Relaxed structures from a DFT study of interstitial Ru in CeO2 (Fm-3m)

They can include metastable forms and reference structures, such as a clean host or a free molecule. Learned potentials proposed many of the starting structures, and made any amorphous part.

A periodic cell (Ce20O40Ru, charge +2), relaxed in DD-RSH-CAM:
61
Lattice="-2.7188 5.4377 8.1565 8.1565 5.4377 2.7188 -8.1565 5.4377 -2.7188" pbc="T T T"
O -6.819 6.82 -1.471
O -4.07 6.812 -1.342
Ce -2.719 2.719 -0.003
Ce -5.394 5.413 -0.019
Ce -0.012 5.431 0.023
Ce -2.718 8.156 -0.004
O -6.604 6.572 1.188
O -4.062 4.063 1.326
O -1.325 6.779 1.335
O -1.368 9.499 1.336
O -1.334 4.082 1.393
O 1.373 4.093 1.362
O 4.044 4.095 1.377
O -3.952 6.794 1.412
O 1.346 6.78 1.351
O -6.866 9.224 1.433
O -4.067 9.535 1.362
O 1.381 9.492 1.465
Ce 0.066 2.646 2.584
Ce -2.707 5.434 2.707
Ce 2.731 5.442 2.689
Ce 8.112 5.461 2.733
Ce -5.306 8.087 2.677
Ce -0.026 8.114 2.705
Ru -8.157 8.156 2.716
Ce -2.743 10.849 2.687
O -1.409 6.784 4.034
O 4.052 6.789 4.048
O -7.06 9.437 3.976
O -1.418 9.518 4.044
O 1.345 6.669 4.069
O -4.109 6.782 4.12
O 6.73 6.789 4.127
O 1.329 9.345 4.144
O -4.163 9.521 4.085
O -3.994 12.228 4.066
O -9.709 9.74 4.244
O -1.097 12.312 4.175
O -1.26 3.992 4.313
Ce 2.751 8.124 5.415
Ce 0.062 10.72 5.374
Ce -0.062 5.591 5.495
Ce -2.751 8.187 5.454
Ce -5.413 10.901 5.464
Ce -2.85 13.661 5.474
O 1.26 12.32 6.557
O -1.329 6.967 6.725
O -6.731 9.523 6.742
O 4.11 9.529 6.75
O -1.29 12.525 6.719
O -4.094 6.811 6.825
O 1.419 6.792 6.825
O -4.052 9.522 6.821
O 1.409 9.528 6.835
O -1.345 9.643 6.8
O -4.088 12.214 6.789
Ce 0.027 8.197 8.164
Ce 2.707 10.878 8.163
Ce -0.066 13.665 8.286
O 3.953 9.518 9.457
O 1.335 12.229 9.477
